Computed properties of Nb2MnSi2 (P4/mbm)

The starting structure is a calculated one from the Alexandria database (agm003018104).

How was it computed?
Structure relaxed by r2SCAN in our DFT code. Also run on that structure: the hybrid HSE06 (our DFT code). Relaxed separately: PBEsol (our DFT code).

Computing times, on virtual CPUs of a shared Intel Xeon server
Method | k-points | One run
r2SCAN (our DFT code) | 5×5×9 | 72 s on 2 CPUs
r2SCAN (VASP) | 5×5×9 | not given
PBEsol (our DFT code) | 5×5×9 | 51 s on 1 CPU
r2SCAN+rVV10 (our DFT code) | 5×5×9 | 95 s on 1 CPU
HSE06 (our DFT code) | 5×5×9 | 2.1 min on 8 CPUs
HISS (our DFT code) | 5×5×9 | 2.2 min on 8 CPUs
PBEsol+DMFT (w2dynamics) | 10×6×6 | not given
One run is the wall time to compute the 10-atom cell from scratch, at fixed geometry with those k-points, plus any analysis of its bands, orbitals and charges, which differs between methods. DMFT's k-points and times are for primitive cells, which can have fewer atoms, and one run covers its bands and all the iterations of its loop.

r2SCAN tends to overstate a metal's moments. The formation energy's elemental references include antiferromagnetic fcc Mn. HSE06 tends to make a metal's bands too wide and its moments too large, so a GGA is often nearer to measurement. Bulk Nb2MnSi2 was computed with parallel spins. At its relaxed geometry under PBEsol, the lower of two antiparallel starts ends about 20 meV per magnetic atom lower, so the moment, gap and stability given are not the ground state's. That test may not hold for r2SCAN, which finds much larger moments.

What does the calculation predict?
Formation energy (eV/atom): r2SCAN gives −0.617, PBEsol gives −0.591
Spin moment per atom (μB): r2SCAN gives 0.60, HSE06 gives 0.64, PBEsol gives 0.46
Volume per atom (Å³): r2SCAN gives 15.02, PBEsol gives 14.43
Bulk modulus (GPa): PBEsol gives 191

It has no band gap in r2SCAN, and the states at the Fermi level are mainly Nb d and Mn d. It has none in HSE06 or HISS either. The machine-learned potential MACE-MPA-0 disagrees on the bulk modulus, giving 138 GPa. Dynamical mean-field theory (PBEsol+DMFT in w2dynamics; U = 6 eV and J = 0.76 eV on Mn d; U = 3 eV and J = 0.48 eV on Nb d) describes the paramagnet at 600 K. Such results depend on U and J. The paramagnet is a bad metal, in which d electrons of Mn scatter too strongly to form quasiparticles, so it has no mass enhancement. It has unscreened d moments of up to 2.7 μB.

What is known of its stability?
At 0 K, PBEsol finds no imaginary vibration at the zone centre.

Where are the atoms?
The crystal is tetragonal (P4/mbm). Its primitive cell in POSCAR format:
Nb2MnSi2
1.0
6.4976 0 0
0 6.4976 0
0 0 3.5579
Si Mn Nb
4 2 4
Direct
0.3714 0.8714 0.5
0.6286 0.1286 0.5
0.1286 0.3714 0.5
0.8714 0.6286 0.5
0 0 0.5
0.5 0.5 0.5
0.173 0.673 0
0.827 0.327 0
0.327 0.173 0
0.673 0.827 0